Li2CaSiO4 (P-3m1)

This crystal was built from Li2CdSnO4 (P-3m1; itself made from NaCoO2 by substitution) by replacing Cd by Ca, then replacing Sn by Si.

The geometry is from PBE+D3(BJ) (VASP, 520 eV cutoff) under symmetry constraints.

Computing times, on virtual CPUs of a shared server
Method | k-points | One run
PBE+D3(BJ) (VASP) | 13×13×3 | 92 s on 1 CPU
One run is the wall time to compute the 8-atom cell from scratch, at fixed geometry with those k-points, plus any analysis of its bands, orbitals and charges, which differs between methods.

A machine-learned potential finds that this structure, once disturbed, distorts and gains at least 49 meV per atom. The density of states is a broadened average over interpolated bands, and can be 20% or more from the value at the Fermi level itself.

Property | PBE+D3(BJ)
Formation energy (eV/atom) | −2.175
Volume per atom (Å³) | 10.74
Density of states at E_F (states/eV per atom) | 0.11

It has no band gap in PBE+D3(BJ), and the states at the Fermi level are mainly O p.

The crystal is trigonal (P-3m1). Its primitive cell in JSON:
{"lattice_angstrom": [[2.9518, 0.0, 0.0], [-1.4759, 2.5563, 0.0], [0.0, 0.0, 11.3836]], "species": ["Li", "Li", "O", "O", "O", "O", "Ca", "Si"], "fractional": [[0.6667, 0.3333, 0.198], [0.3333, 0.6667, 0.802], [0.3333, 0.6667, 0.425], [0.6667, 0.3333, 0.575], [0.6667, 0.3333, 0.8669], [0.3333, 0.6667, 0.1331], [0.0, 0.0, 0.0], [0.0, 0.0, 0.5]]}